Relaxed structures: MgSe

Superlattices of MgSe and MgS were built with (0001) interfaces. Each has n planes of Se and then n of S, and n was varied. Each stands free: its atoms and lattice relaxed, so the two kinds of layer share one in-plane lattice. The two pure crystals are given unstrained, in the same structure.

MgSe (P63mc), relaxed in r2SCAN (VASP):
{"group": "P6_3mc", "cell": {"a": 4.216, "c": 6.805}, "sites": [["Mg", "2b", "1/3", "2/3", 0.9999], ["Se", "2b", "1/3", "2/3", 0.3785]]}

Mg2SeS (P3m1), 1 + 1 superlattice, relaxed in r2SCAN (VASP):
{"group": "P3m1", "cell": {"a": 4.117, "c": 6.63}, "sites": [["Mg", "1b", "1/3", "2/3", 0.0112], ["Mg", "1c", "2/3", "1/3", 0.488], ["S", "1b", "1/3", "2/3", 0.3807], ["Se", "1c", "2/3", "1/3", 0.8769]]}

Mg2SeS (P3m1), 1 + 1 superlattice, relaxed in PBEsol (VASP):
{"group": "P3m1", "cell": {"a": 4.119, "c": 6.606}, "sites": [["Mg", "1b", "1/3", "2/3", 0.0113], ["Mg", "1c", "2/3", "1/3", 0.4865], ["S", "1b", "1/3", "2/3", 0.3819], ["Se", "1c", "2/3", "1/3", 0.877]]}

Mg2SeS (P3m1), 2 + 2 superlattice, relaxed in r2SCAN (VASP):
{"group": "P3m1", "cell": {"a": 4.118, "c": 13.253}, "sites": [["Mg", "1b", "1/3", "2/3", 0.0114], ["Mg", "1b", "1/3", "2/3", 0.4881], ["Mg", "1c", "2/3", "1/3", 0.2499], ["Mg", "1c", "2/3", "1/3", 0.7496], ["S", "1b", "1/3", "2/3", 0.1962], ["S", "1c", "2/3", "1/3", 0.4347], ["Se", "1b", "1/3", "2/3", 0.6827], ["Se", "1c", "2/3", "1/3", 0.9442]]}

Mg2SeS (P3m1), 2 + 2 superlattice, relaxed in PBEsol (VASP):
{"group": "P3m1", "cell": {"a": 4.121, "c": 13.203}, "sites": [["Mg", "1b", "1/3", "2/3", 0.0118], ["Mg", "1b", "1/3", "2/3", 0.4869], ["Mg", "1c", "2/3", "1/3", 0.2496], ["Mg", "1c", "2/3", "1/3", 0.7492], ["S", "1b", "1/3", "2/3", 0.1972], ["S", "1c", "2/3", "1/3", 0.4349], ["Se", "1b", "1/3", "2/3", 0.6824], ["Se", "1c", "2/3", "1/3", 0.9447]]}

Mg2SeS (P3m1), 3 + 3 superlattice, relaxed in r2SCAN (VASP):
{"group": "P3m1", "cell": {"a": 4.118, "c": 19.877}, "sites": [["Mg", "1b", "1/3", "2/3", 0.0115], ["Mg", "1b", "1/3", "2/3", 0.3294], ["Mg", "1b", "1/3", "2/3", 0.6624], ["Mg", "1c", "2/3", "1/3", 0.1706], ["Mg", "1c", "2/3", "1/3", 0.4881], ["Mg", "1c", "2/3", "1/3", 0.8369], ["S", "1b", "1/3", "2/3", 0.1348], ["S", "1b", "1/3", "2/3", 0.4525], ["S", "1c", "2/3", "1/3", 0.2937], ["Se", "1b", "1/3", "2/3", 0.7923], ["Se", "1c", "2/3", "1/3", 0.6179], ["Se", "1c", "2/3", "1/3", 0.9667]]}

Mg2SeS (P3m1), 3 + 3 superlattice, relaxed in PBEsol (VASP):
{"group": "P3m1", "cell": {"a": 4.121, "c": 19.801}, "sites": [["Mg", "1b", "1/3", "2/3", 0.012], ["Mg", "1b", "1/3", "2/3", 0.3289], ["Mg", "1b", "1/3", "2/3", 0.662], ["Mg", "1c", "2/3", "1/3", 0.1706], ["Mg", "1c", "2/3", "1/3", 0.4871], ["Mg", "1c", "2/3", "1/3", 0.837], ["S", "1b", "1/3", "2/3", 0.1356], ["S", "1b", "1/3", "2/3", 0.4524], ["S", "1c", "2/3", "1/3", 0.2941], ["Se", "1b", "1/3", "2/3", 0.7923], ["Se", "1c", "2/3", "1/3", 0.6174], ["Se", "1c", "2/3", "1/3", 0.9673]]}

Mg2SeS (P3m1), 4 + 4 superlattice, relaxed in r2SCAN (VASP):
{"group": "P3m1", "cell": {"a": 4.118, "c": 26.504}, "sites": [["Mg", "1b", "1/3", "2/3", 0.0115], ["Mg", "1b", "1/3", "2/3", 0.25], ["Mg", "1b", "1/3", "2/3", 0.4881], ["Mg", "1b", "1/3", "2/3", 0.7497], ["Mg", "1c", "2/3", "1/3", 0.1309], ["Mg", "1c", "2/3", "1/3", 0.3692], ["Mg", "1c", "2/3", "1/3", 0.6189], ["Mg", "1c", "2/3", "1/3", 0.8806], ["S", "1b", "1/3", "2/3", 0.104], ["S", "1b", "1/3", "2/3", 0.3424], ["S", "1c", "2/3", "1/3", 0.2232], ["S", "1c", "2/3", "1/3", 0.4615], ["Se", "1b", "1/3", "2/3", 0.5855], ["Se", "1b", "1/3", "2/3", 0.8471], ["Se", "1c", "2/3", "1/3", 0.7162], ["Se", "1c", "2/3", "1/3", 0.9779]]}

Mg2SeS (P3m1), 4 + 4 superlattice, relaxed in PBEsol (VASP):
{"group": "P3m1", "cell": {"a": 4.122, "c": 26.399}, "sites": [["Mg", "1b", "1/3", "2/3", 0.0121], ["Mg", "1b", "1/3", "2/3", 0.2498], ["Mg", "1b", "1/3", "2/3", 0.4872], ["Mg", "1b", "1/3", "2/3", 0.7496], ["Mg", "1c", "2/3", "1/3", 0.131], ["Mg", "1c", "2/3", "1/3", 0.3686], ["Mg", "1c", "2/3", "1/3", 0.6184], ["Mg", "1c", "2/3", "1/3", 0.8808], ["S", "1b", "1/3", "2/3", 0.1048], ["S", "1b", "1/3", "2/3", 0.3425], ["S", "1c", "2/3", "1/3", 0.2237], ["S", "1c", "2/3", "1/3", 0.4612], ["Se", "1b", "1/3", "2/3", 0.585], ["Se", "1b", "1/3", "2/3", 0.8474], ["Se", "1c", "2/3", "1/3", 0.7161], ["Se", "1c", "2/3", "1/3", 0.9786]]}
